Relaxed structures: Cd2SSe

In Cd2SSe, one Se atom in 7 was replaced by As, Te or I. All runs used one cell of 28 atoms, in which the atoms and the lattice relaxed.

As substituting for Se in Cd2SSe (R-3m), 1 in 7, relaxed in PBE (Quantum ESPRESSO):
{"group": "R-3", "cell": {"a": 10.476, "c": 19.645}, "sites": [["As", "3a", 0, 0, 0], ["Cd", "6c", 0, 0, 0.2464], ["Cd", "18f", 0.0466, 0.8118, 0.9139], ["Cd", "18f", 0.0479, 0.8094, 0.4202], ["S", "3b", 0, 0, 0.5], ["S", "18f", 0.0441, 0.8037, 0.1693], ["Se", "18f", 0.0478, 0.8113, 0.6662]]}

Te substituting for Se in Cd2SSe (R-3m), 1 in 7, relaxed in PBE (Quantum ESPRESSO):
{"group": "R-3", "cell": {"a": 10.578, "c": 19.617}, "sites": [["Cd", "6c", 0, 0, 0.2538], ["Cd", "18f", 0.045, 0.236, 0.9194], ["Cd", "18f", 0.0516, 0.2499, 0.4118], ["S", "3a", 0, 0, 0], ["S", "18f", 0.0476, 0.2398, 0.6672], ["Se", "18f", 0.0438, 0.2348, 0.1668], ["Te", "3b", 0, 0, 0.5]]}

I substituting for Se in Cd2SSe (R-3m), 1 in 7, relaxed in PBE (Quantum ESPRESSO):
{"group": "R-3", "cell": {"a": 10.6, "c": 19.657}, "sites": [["Cd", "6c", 0, 0, 0.254], ["Cd", "18f", 0.0442, 0.2349, 0.9193], ["Cd", "18f", 0.0539, 0.2595, 0.4095], ["I", "3b", 0, 0, 0.5], ["S", "3a", 0, 0, 0], ["S", "18f", 0.0521, 0.2367, 0.6643], ["Se", "18f", 0.0462, 0.2382, 0.1674]]}
